Relaxed structures: Zr3Co2PdAl3

One point defect at a time was put into Zr3Co2PdAl3: Pd-on-Al antisite; Al-on-Co antisite; Pd-on-Zr antisite. The perfect cell has 27 atoms. Its lattice was held, and the atoms relaxed.

A neutral Pd-on-Al antisite in Zr3Co2PdAl3 (P31m), 27-atom cell, relaxed in r2SCAN:
27
Lattice="-3.4899 6.0446 3.4755 -3.4899 -6.0446 3.4755 6.9797 0 3.4755" pbc="T T T"
Pd 0.078 0 0.047
Al 0.878 -1.575 1.835
Al 0.878 1.575 1.835
Zr -1.501 -2.551 3.498
Zr 2.941 0 3.483
Zr -1.501 2.551 3.498
Pd -0.049 0 3.585
Co -0.11 -3.957 5.232
Co 3.519 -2.02 5.158
Al 0.965 -1.652 5.16
Al 5.199 0 5.221
Al 0.965 1.652 5.16
Co 3.519 2.02 5.158
Co -0.11 3.957 5.232
Co -3.503 -2.008 5.254
Al -1.889 0 5.252
Co -3.503 2.008 5.254
Pd 0.118 0 6.798
Zr 2.058 -3.566 6.936
Zr -1.413 -2.443 6.945
Zr 2.939 0 6.914
Zr -1.413 2.443 6.945
Zr 2.058 3.566 6.936
Zr -4.093 0 6.985
Al 0.918 -1.542 8.643
Pd -1.886 0 8.628
Al 0.918 1.542 8.643

A neutral Pd-on-Al antisite in Zr3Co2PdAl3 (P31m), 27-atom cell, relaxed in PBEsol:
27
Lattice="-3.465 6.0016 3.4628 -3.465 -6.0016 3.4628 6.93 0 3.4628" pbc="T T T"
Pd 0.081 0 0.055
Al 0.877 -1.577 1.823
Al 0.877 1.577 1.823
Zr -1.487 -2.531 3.484
Zr 2.918 0 3.465
Zr -1.487 2.531 3.484
Pd -0.047 0 3.555
Co 3.495 -2.006 5.143
Al 0.958 -1.639 5.141
Al 0.958 1.639 5.141
Co 3.495 2.006 5.143
Co -0.103 -3.933 5.213
Co -3.477 -1.991 5.229
Al -1.873 0 5.228
Al 5.149 0 5.197
Co -3.477 1.991 5.229
Co -0.103 3.933 5.213
Pd 0.113 0 6.783
Zr 2.038 -3.545 6.906
Zr -1.408 -2.419 6.925
Zr 2.916 0 6.891
Zr -1.408 2.419 6.925
Zr 2.038 3.545 6.906
Zr -4.058 0 6.963
Al 0.908 -1.537 8.617
Pd -1.871 0 8.609
Al 0.908 1.537 8.617

A neutral Al-on-Co antisite in Zr3Co2PdAl3 (P31m), 27-atom cell, relaxed in r2SCAN:
{"group": "R3", "cell": {"a": 12.089, "c": 10.426}, "sites": [["Al", "3a", 0, 0, 0.164], ["Al", "9b", 0.0842, 0.841, 0.5009], ["Al", "9b", 0.0847, 0.5777, 0.8337], ["Al", "9b", 0.0859, 0.5793, 0.4992], ["Co", "3a", 0, 0, 0.5041], ["Co", "3a", 0, 0, 0.831], ["Co", "9b", 0.0011, 0.3341, 0.833], ["Pd", "9b", 0.0008, 0.6668, 0.0001], ["Zr", "9b", 0.1879, 0.4625, 0.6563], ["Zr", "9b", 0.1889, 0.465, 0.0087], ["Zr", "9b", 0.1937, 0.057, 0.6683]]}

A neutral Al-on-Co antisite in Zr3Co2PdAl3 (P31m), 27-atom cell, relaxed in PBEsol:
{"group": "R3", "cell": {"a": 12.003, "c": 10.388}, "sites": [["Al", "3a", 0, 0, 0.1633], ["Al", "9b", 0.0844, 0.5769, 0.8337], ["Al", "9b", 0.0847, 0.8419, 0.4999], ["Al", "9b", 0.0868, 0.5793, 0.5004], ["Co", "3a", 0, 0, 0.5014], ["Co", "3a", 0, 0, 0.8342], ["Co", "9b", 0.0007, 0.3336, 0.833], ["Pd", "9b", 0.0008, 0.6672, 0.3335], ["Zr", "9b", 0.1874, 0.4611, 0.657], ["Zr", "9b", 0.1889, 0.4646, 0.008], ["Zr", "9b", 0.1923, 0.0567, 0.6683]]}

A neutral Pd-on-Zr antisite in Zr3Co2PdAl3 (P31m), 27-atom cell, relaxed in r2SCAN:
27
Lattice="-3.4899 6.0446 3.4755 -3.4899 -6.0446 3.4755 6.9797 0 3.4755" pbc="T T T"
Zr -1.37 -2.43 3.488
Pd 0.064 0 3.487
Zr 2.92 0 3.532
Zr -1.37 2.43 3.488
Al -2.552 -4.578 5.013
Al -2.552 4.578 5.013
Co 0.005 -3.912 5.137
Co 0.005 3.912 5.137
Co -3.4 -2.115 5.187
Al 5.214 0 5.217
Co -3.4 2.115 5.187
Co 3.513 -1.972 5.314
Al 0.922 -1.501 5.319
Al 0.922 1.501 5.319
Co 3.513 1.972 5.314
Al -1.931 0 5.489
Zr 1.987 -3.55 6.926
Pd -4.356 0 6.936
Zr 1.987 3.55 6.926
Zr -1.397 -2.64 6.978
Zr 2.985 0 7.026
Zr -1.397 2.64 6.978
Pd 0.018 0 7.149
Al -2.184 0 8.336
Al 1.074 -1.587 8.787
Al 1.074 1.587 8.787
Pd -0.294 0 10.142

A neutral Pd-on-Zr antisite in Zr3Co2PdAl3 (P31m), 27-atom cell, relaxed in PBEsol:
27
Lattice="-3.465 6.0016 3.4628 -3.465 -6.0016 3.4628 6.93 0 3.4628" pbc="T T T"
Zr -1.358 -2.417 3.476
Pd 0.05 0 3.474
Zr 2.887 0 3.509
Zr -1.358 2.417 3.476
Al -2.528 -4.541 5.003
Al -2.528 4.541 5.003
Co 0.002 -3.883 5.138
Co 0.002 3.883 5.138
Co -3.372 -2.104 5.165
Al 5.163 0 5.191
Co -3.372 2.104 5.165
Co 3.489 -1.963 5.284
Al 0.917 -1.493 5.298
Al 0.917 1.493 5.298
Co 3.489 1.963 5.284
Al -1.918 0 5.462
Zr 1.976 -3.528 6.897
Pd -4.318 0 6.902
Zr 1.976 3.528 6.897
Zr -1.394 -2.612 6.954
Zr 2.964 0 7
Zr -1.394 2.612 6.954
Pd 0.016 0 7.123
Al -2.167 0 8.324
Al 1.067 -1.585 8.748
Al 1.067 1.585 8.748
Pd -0.276 0 10.112
